Relaxed structures: Al5NP4

In Al5NP4, a fraction x of the Al atoms was replaced by Ga. Every composition used one cell of 10 atoms with 5 of these sites, and the atoms and the lattice relaxed.

Al5NP4 (I-4), relaxed in HSE06 (VASP):
{"group": "I-4", "cell": {"a": 8.257, "c": 5.237}, "sites": [["Al", "2d", 0, 0.5, 0.75], ["Al", "8g", 0.086, 0.8256, 0.2907], ["N", "2b", 0, 0, 0.5], ["P", "8g", 0.1029, 0.2899, 0.0021]]}

Al5NP4 (I-4), relaxed in PBEsol (VASP):
{"group": "I-4", "cell": {"a": 8.259, "c": 5.241}, "sites": [["Al", "2d", 0, 0.5, 0.75], ["Al", "8g", 0.086, 0.8257, 0.2912], ["N", "2b", 0, 0, 0.5], ["P", "8g", 0.1029, 0.2895, 0.0026]]}

Al3Ga2NP4 (P1), relaxed in PBEsol (VASP):
10
Lattice="-4.1277 4.1325 2.6171 4.13 -4.1335 2.6224 4.1248 4.1306 -2.6188" pbc="T T T"
Al 2.689 4.834 -1.088
P 2.402 0.843 0.014
N 4.114 4.103 -0.018
P 0.851 5.862 -0.014
Al 3.424 2.686 1.096
Ga -0.005 4.129 1.3
Al 1.433 -0.712 1.522
P 3.264 -1.741 2.617
P 1.731 3.29 2.618
Ga 0.732 1.486 3.746

Al3Ga2NP4 (P1), relaxed in r2SCAN (VASP):
10
Lattice="-4.1302 4.1382 2.6208 4.133 -4.1364 2.6223 4.1312 4.1374 -2.618" pbc="T T T"
Al 2.693 4.842 -1.091
P 2.407 0.846 0.02
N 4.117 4.103 -0.022
P 0.858 5.87 -0.011
Al 3.429 2.69 1.101
Ga -0.003 4.139 1.304
Al 1.434 -0.716 1.519
P 3.264 -1.736 2.622
P 1.737 3.299 2.62
Ga 0.736 1.496 3.755

Al2Ga3NP4 (C2), relaxed in PBEsol (VASP):
{"group": "C2", "cell": {"a": 11.691, "b": 5.236, "c": 8.261, "beta": 134.92}, "sites": [["Al", "4c", 0.086, 0.292, 0.2591], ["Ga", "2b", 0, 0.7465, 0.5], ["Ga", "4c", 0.18, 0.7138, 0.0916], ["N", "2a", 0, 0.494, 0], ["P", "4c", 0.1003, 0.0007, 0.8093], ["P", "4c", 0.2101, 0.4982, 0.6058]]}

Al2Ga3NP4 (C2), relaxed in r2SCAN (VASP):
{"group": "C2", "cell": {"a": 11.71, "b": 5.243, "c": 8.273, "beta": 134.9}, "sites": [["Al", "4c", 0.0861, 0.7091, 0.9129], ["Ga", "2b", 0, 0.2529, 0.5], ["Ga", "4c", 0.1805, 0.2853, 0.2688], ["N", "2a", 0, 0.5085, 0], ["P", "4c", 0.1002, 0.999, 0.3912], ["P", "4c", 0.2094, 0.501, 0.8143]]}

AlGa4NP4 (P1), relaxed in PBEsol (VASP):
10
Lattice="-4.139 4.1326 2.6229 4.1363 -4.1342 2.6211 4.1389 4.1341 -2.6254" pbc="T T T"
Ga 2.659 4.867 -1.128
P 2.403 0.852 -0.001
P 0.844 5.863 -0.002
Ga 3.407 2.661 1.12
Ga 0.003 4.136 1.319
Ga 1.484 -0.724 1.503
P 3.303 -1.724 2.612
N 0.007 0.018 2.635
P 1.728 3.279 2.634
Al 0.705 1.433 3.714

AlGa4NP4 (P1), relaxed in r2SCAN (VASP):
10
Lattice="-4.1511 4.1422 2.6261 4.1481 -4.146 2.6273 4.1479 4.1428 -2.6321" pbc="T T T"
Ga 2.661 4.878 -1.137
P 2.411 0.854 -0.008
P 0.844 5.872 -0.003
Ga 3.412 2.663 1.126
Ga 0.001 4.142 1.318
Ga 1.492 -0.726 1.501
P 3.312 -1.73 2.616
N 0.01 0.024 2.646
P 1.725 3.28 2.637
Al 0.707 1.436 3.725

Ga5NP4 (I-4), relaxed in PBEsol (VASP):
{"group": "I-4", "cell": {"a": 8.275, "c": 5.247}, "sites": [["Ga", "2d", 0, 0.5, 0.75], ["Ga", "8g", 0.088, 0.8216, 0.2863], ["N", "2b", 0, 0, 0.5], ["P", "8g", 0.102, 0.2912, 0.0009]]}
